Relaxed structures: TaVRuAl

Films of TaVRuAl with (110) faces were cut to different thicknesses. Each has the bulk's composition, and bare surfaces. The in-plane lattice was held at the bulk's, and all atoms relaxed.

The (110) surface of TaVRuAl (F-43m), 4.4 Å film, spin-polarized, relaxed in r2SCAN (VASP):
8
Lattice="6.2211 0 0 0 4.399 0 0 0 15.1867" pbc="T T F"
V 4.721 0 6.392
Al 0.086 2.199 6.512
Ta 3.048 2.199 6.58
Ru 1.477 0 6.708
Ru 4.588 2.199 8.478
Ta 6.158 0 8.606
Al 3.196 0 8.674
V 1.611 2.199 8.795

The (110) surface of TaVRuAl (F-43m), 4.4 Å film, spin-polarized, relaxed in PBEsol (Quantum ESPRESSO):
8
Lattice="6.1745 0 0 0 4.366 0 0 0 15.1867" pbc="T T F"
Al 0.081 2.183 6.437
V 4.703 0 6.487
Ta 3.006 2.183 6.582
Ru 1.471 0 6.718
Ru 4.558 2.183 8.469
Ta 6.093 0 8.605
Al 3.168 0 8.749
V 1.616 2.183 8.699

The (110) surface of TaVRuAl (F-43m), 6.6 Å film, spin-polarized, relaxed in r2SCAN (VASP):
12
Lattice="6.2211 0 0 0 4.399 0 0 0 17.3733" pbc="T T F"
V 4.705 0 6.417
Al 0.058 2.199 6.465
Ta 3.051 2.199 6.609
Ru 1.524 0 6.653
Al 3.137 0 8.687
Ta 6.195 0 8.687
V 1.573 2.199 8.687
Ru 4.633 2.199 8.687
Ru 1.524 0 10.72
Ta 3.051 2.199 10.764
Al 0.058 2.199 10.908
V 4.705 0 10.956

The (110) surface of TaVRuAl (F-43m), 6.6 Å film, spin-polarized, relaxed in PBEsol (Quantum ESPRESSO):
12
Lattice="6.1745 0 0 0 4.366 0 0 0 17.3733" pbc="T T F"
Al 0.055 2.183 6.439
V 4.667 0 6.456
Ta 3.031 2.183 6.623
Ru 1.523 0 6.689
Al 3.124 0 8.687
Ta 6.116 0 8.687
V 1.56 2.183 8.687
Ru 4.608 2.183 8.687
Ru 1.523 0 10.685
Ta 3.031 2.183 10.75
V 4.667 0 10.918
Al 0.055 2.183 10.934

The (110) surface of TaVRuAl (F-43m), 8.7 Å film, spin-polarized, relaxed in r2SCAN (VASP):
16
Lattice="6.2211 0 0 0 4.399 0 0 0 19.56" pbc="T T F"
V 4.711 0 6.391
Al 0.06 2.199 6.446
Ta 3.07 2.199 6.596
Ru 1.527 0 6.663
Al 3.127 0 8.665
Ta 6.193 0 8.671
V 1.553 2.199 8.689
Ru 4.643 2.199 8.664
Ru 1.532 0 10.896
V 4.663 0 10.871
Al 0.017 2.199 10.895
Ta 3.083 2.199 10.889
Ru 4.637 2.199 12.897
Ta 6.181 0 12.964
Al 3.171 0 13.114
V 1.601 2.199 13.169

The (110) surface of TaVRuAl (F-43m), 8.7 Å film, spin-polarized, relaxed in PBEsol (Quantum ESPRESSO):
16
Lattice="6.1745 0 0 0 4.366 0 0 0 19.56" pbc="T T F"
V 4.672 0 6.443
Al 0.05 2.183 6.447
Ta 3.039 2.183 6.624
Ru 1.514 0 6.711
Al 3.117 0 8.702
Ta 6.136 0 8.698
V 1.553 2.183 8.672
Ru 4.616 2.183 8.685
Ru 1.529 0 10.875
V 4.64 0 10.888
Al 0.03 2.183 10.858
Ta 3.049 2.183 10.862
Ru 4.602 2.183 12.849
Ta 6.126 0 12.936
Al 3.137 0 13.113
V 1.585 2.183 13.117
